Relaxed structures: PdSn

The crystal structure of PdSn was changed from Pnma to CuPt type or CsCl type. The composition was held, and the atoms and the lattice relaxed within each structure's symmetry.

PdSn (Pnma), relaxed in TPSS (VASP):
{"group": "Pnma", "cell": {"a": 6.169, "b": 3.99, "c": 6.24}, "sites": [["Pd", "4c", 0.0138, 0.25, 0.8174], ["Sn", "4c", 0.1863, 0.25, 0.3995]]}

PdSn (R-3m), unstable to distortion according to a learned potential, relaxed in PBEsol (VASP):
{"group": "R-3m", "cell": {"a": 3.207, "c": 12.52}, "sites": [["Pd", "3b", 0, 0, 0.5], ["Sn", "3a", 0, 0, 0]]}

PdSn (R-3m), unstable to distortion according to a learned potential, relaxed in TPSS (VASP):
{"group": "R-3m", "cell": {"a": 3.2, "c": 12.725}, "sites": [["Pd", "3b", 0, 0, 0.5], ["Sn", "3a", 0, 0, 0]]}

PdSn (Pm-3m), unstable to distortion according to a learned potential, relaxed in PBEsol (VASP):
{"group": "Pm-3m", "cell": {"a": 3.313}, "sites": [["Pd", "1b", 0.5, 0.5, 0.5], ["Sn", "1a", 0, 0, 0]]}

PdSn (Pm-3m), unstable to distortion according to a learned potential, relaxed in TPSS (VASP):
{"group": "Pm-3m", "cell": {"a": 3.33}, "sites": [["Pd", "1b", 0.5, 0.5, 0.5], ["Sn", "1a", 0, 0, 0]]}
